Crystal record: Co8GeN (P-42m)

This crystal was built from Co8CN (P-42m; itself made from Fe4N by substitution) by replacing C by Si, then replacing Si by Ge.

How was it computed?
PBEsol: plane-wave DFT (VASP), gave the structure
PET-OMat-S: machine-learned potential, relaxed for itself
PBE+D2: plane-wave DFT (Quantum ESPRESSO), at the PBEsol geometry

Computing times, on virtual CPUs of a shared server
Method | k-points | One run
PBEsol (VASP) | 10×10×4 | not given
PBE+D2 (Quantum ESPRESSO) | 10×10×4 | 4.2 min on 16 CPUs
PET-OMat-S | n/a | under 1 s on 1 CPU
One run is the wall time to compute the 10-atom cell from scratch, at fixed geometry with those k-points, plus any analysis of its bands, orbitals and charges, which differs between methods.

A machine-learned potential finds that this structure, once disturbed, distorts and gains at least 174 meV per atom. The density of states is a broadened average over interpolated bands, and can be 20% or more from the value at the Fermi level itself. Bulk Co8GeN was computed with parallel spins. At its relaxed geometry under PBEsol, one antiparallel start ends within 15 meV per magnetic atom, so the true order is left open.

Where are the atoms?
The crystal is tetragonal (P-42m). Its primitive cell in POSCAR format:
Co8GeN
1.0
3.4105 0 0
0 3.4105 0
0 0 9.9225
Ge N Co
1 1 8
Direct
0 0 0.5
0 0 0
0.7443 0.2557 0.1245
0.2557 0.7443 0.1245
0.7505 0.7505 0.298
0.2495 0.2495 0.298
0.7505 0.2495 0.702
0.2495 0.7505 0.702
0.7443 0.7443 0.8755
0.2557 0.2557 0.8755

What does the calculation predict?
Property | PBEsol | PET-OMat-S | PBE+D2
Formation energy (eV/atom) | 0.291 | 0.302 | n/a
Spin moment per atom (μB) | 0.80 | n/a | 0.87
Volume per atom (Å³) | 11.54 | 12.14 | n/a
Density of states at E_F (states/eV per atom) | 1.07 | n/a | 1.04

It has no band gap in PBEsol, and the states at the Fermi level are mainly Co d. In Quantum ESPRESSO, PBEsol gives a spin moment per atom of 0.87 μB.

What is known of its stability?
At 0 K, PET-OMat-S finds it unstable, with imaginary vibration at the zone centre (down to 64i cm⁻¹). In PBEsol it is unstable against its elements.